Trigonal SnNbAsO6 from first principles

SnNbAsO6 was modelled from PbVAsO6 (P312) by replacing Pb by Sn, then replacing V by Nb.

Structure relaxed by r2SCAN in a DFT program. Relaxed separately: the hybrid HSE06 and PBEsol.

Computing times, on virtual CPUs of a shared AMD EPYC server
Method | k-points | One run
r2SCAN | 7×7×7 | 69 s on 1 CPU
PBEsol | 7×7×7 | 40 s on 1 CPU
r2SCAN (second run) | 7×7×7 | 45 s on 1 CPU
HSE06 | 7×7×7 | 73 s on 4 CPUs
HISS | 7×7×7 | 75 s on 4 CPUs
One run is the wall time to compute the 9-atom cell from scratch, at fixed geometry with those k-points, plus any analysis of its bands, orbitals and charges, which differs between methods.

A machine-learned potential finds that this structure, once disturbed, distorts and gains at least 34 meV per atom.

Band gap (eV): r2SCAN gives 1.69, HSE06 gives 2.36, PBEsol gives 1.33
Formation energy (eV/atom): r2SCAN gives −1.866, HSE06 gives −1.709, PBEsol gives −1.806
Volume per atom (Å³): r2SCAN gives 11.79, HSE06 gives 11.70, PBEsol gives 11.76
Harmonic-mean electron mass (m_e): r2SCAN gives 0.961, HSE06 gives 0.866, PBEsol gives 0.921
Harmonic-mean hole mass (m_e): r2SCAN gives 1.51, HSE06 gives 1.51, PBEsol gives 1.38
Highest TO phonon at Γ (cm⁻¹): r2SCAN gives 759, HSE06 gives 779, PBEsol gives 741

In r2SCAN the gap is indirect; the valence edge is mainly O p and As s; the conduction edge is mainly Nb d, Sn s and O p.

At 0 K, r2SCAN finds it unstable, with imaginary vibration at the zone centre (down to 199i cm⁻¹).

The crystal is trigonal (P312). Its primitive cell in extended XYZ format, in Å:
9
Lattice="5.2407 0 0 -2.6203 4.5386 0 0 0 4.4619" pbc="T T T"
O -0.876 4.453 3.31
O -0.798 1.554 3.31
O 1.674 3.071 3.31
O -1.674 3.071 1.151
O 0.876 4.453 1.151
O 0.798 1.554 1.151
Nb 0 3.026 2.231
As 2.62 1.513 2.231
Sn 0 0 0